Relaxed structures: CoNi3Si8

In CoNi3Si8, every Co atom was replaced by V or Ru. Each began in the structure of CoNi3Si8, and the atoms and the lattice relaxed within its symmetry.

VNi3Si8 (Cmmm), unstable to distortion according to a learned potential, relaxed in PBE (VASP):
{"group": "Cmmm", "cell": {"a": 7.939, "b": 11.268, "c": 3.735}, "sites": [["Ni", "2a", 0, 0, 0], ["Ni", "4f", 0.25, 0.25, 0.5], ["Si", "4j", 0, 0.1285, 0.5], ["Si", "4j", 0, 0.3611, 0.5], ["Si", "8p", 0.2468, 0.1227, 0], ["V", "2b", 0, 0.5, 0]]}
